Relaxed structures: NiPt

The outermost plane of Ni on both faces of a (001) film of NiPt was replaced by Fe, Co or Ru. The film has 8 atoms in its cell. They relaxed, at the in-plane lattice that an earlier step gave it.

A (001) film of NiPt, about 8 Å thick, spin-polarized, relaxed in PBEsol:
8
Lattice="3.6871 0 0 0 3.6871 0 0 0 18.6812" pbc="T T F"
Pt 1.844 1.844 6.511
Ni 0 0 6.622
Pt 1.844 0 8.39
Ni 0 1.844 8.398
Pt 0 0 10.291
Ni 1.844 1.844 10.283
Ni 1.844 0 12.06
Pt 0 1.844 12.17

A (001) film of NiPt, about 8 Å thick, with Fe for the outermost Ni, spin-polarized, relaxed in PBEsol:
8
Lattice="3.6871 0 0 0 3.6871 0 0 0 18.6559" pbc="T T F"
Fe 0 0 6.498
Pt 1.844 1.844 6.477
Pt 1.844 0 8.355
Ni 0 1.844 8.366
Pt 0 0 10.301
Ni 1.844 1.844 10.29
Fe 1.844 0 12.158
Pt 0 1.844 12.178

A (001) film of NiPt, about 8 Å thick, with Co for the outermost Ni, spin-polarized, relaxed in PBEsol:
8
Lattice="3.6871 0 0 0 3.6871 0 0 0 18.6559" pbc="T T F"
Pt 1.844 1.844 6.484
Co 0 0 6.571
Pt 1.844 0 8.355
Ni 0 1.844 8.358
Pt 0 0 10.3
Ni 1.844 1.844 10.298
Co 1.844 0 12.085
Pt 0 1.844 12.172

A (001) film of NiPt, about 8 Å thick, with Ru for the outermost Ni, spin-polarized, relaxed in PBEsol:
8
Lattice="3.6871 0 0 0 3.6871 0 0 0 18.6559" pbc="T T F"
Pt 1.844 1.844 6.421
Ru 0 0 6.484
Pt 1.844 0 8.358
Ni 0 1.844 8.351
Pt 0 0 10.298
Ni 1.844 1.844 10.305
Ru 1.844 0 12.172
Pt 0 1.844 12.235
